Relaxed structures: BeSnP2

The outermost plane of P on both faces of a (110) film of BeSnP2 was replaced by As or Sb. The film has 20 atoms in its cell. They relaxed, at the in-plane lattice that an earlier step gave it.

A (110) film of BeSnP2, about 10 Å thick (on the ordered crystal's own axes), relaxed in PBEsol:
20
Lattice="6.6102 -0.0001 0 -2.2436 6.2178 0 0 0 21.0176" pbc="T T F"
P 5.591 0.92 6.439
P 1.002 3.606 6.626
Sn 1.234 5.977 7.084
Be -0.93 2.937 7.162
P 4.17 3.754 8.4
Be 2.068 3.198 8.522
Sn 6.542 0.041 8.602
P 2.22 1.044 8.813
P 1.135 4.102 10.282
Be 3.226 0.055 10.509
Sn 5.421 3.156 10.509
P 5.32 0.649 10.736
P 1.955 0.666 12.204
Sn 2.122 3.159 12.416
Be 6.488 0.078 12.496
P 4.434 4.13 12.618
Be -0.896 2.987 13.856
Sn 1.347 6.137 13.934
P 5.742 0.942 14.392
P 0.972 3.755 14.578

A (110) film of BeSnP2, about 10 Å thick (on the ordered crystal's own axes), with As for the outermost P, relaxed in PBEsol:
20
Lattice="6.6102 -0.0001 0 -2.2436 6.2178 0 0 0 21.1388" pbc="T T F"
As 5.619 0.929 6.335
As 1.039 3.557 6.588
Sn 1.197 6.004 7.087
Be -0.97 2.962 7.207
P 4.165 3.757 8.474
Sn 6.531 0.049 8.637
Be 2.084 3.183 8.633
P 2.223 1.029 8.878
P 1.133 4.104 10.361
Be 3.23 0.052 10.569
Sn 5.425 3.154 10.569
P 5.318 0.65 10.778
P 1.97 0.669 12.261
Be 6.507 0.068 12.506
Sn 2.11 3.167 12.502
P 4.43 4.134 12.665
Be -0.932 3.016 13.932
Sn 1.309 6.163 14.052
As 5.801 0.925 14.551
As 0.974 3.726 14.804

A (110) film of BeSnP2, about 10 Å thick (on the ordered crystal's own axes), with Sb for the outermost P, relaxed in PBEsol:
20
Lattice="6.6102 -0.0001 0 -2.2436 6.2178 0 0 0 21.1388" pbc="T T F"
Sb 6.093 1.051 6.039
Sn 2.668 0.714 6.267
Sb 1.215 3.458 6.402
Be -0.953 3.093 7.303
P 4.14 3.777 8.507
Sn 0.068 0.088 8.661
Be 2.122 2.961 8.736
P 2.434 0.855 8.867
P 1.186 4.021 10.362
Sn 5.462 3.127 10.569
Be 1.145 6.159 10.569
P 5.414 0.628 10.777
P 2.205 0.529 12.272
Be 0.118 0.108 12.403
Sn 2.123 3.015 12.478
P 4.403 4.151 12.632
Be -1.049 2.955 13.836
Sb 5.953 0.792 14.737
Sn 2.418 0.357 14.872
Sb 1.02 3.238 15.1
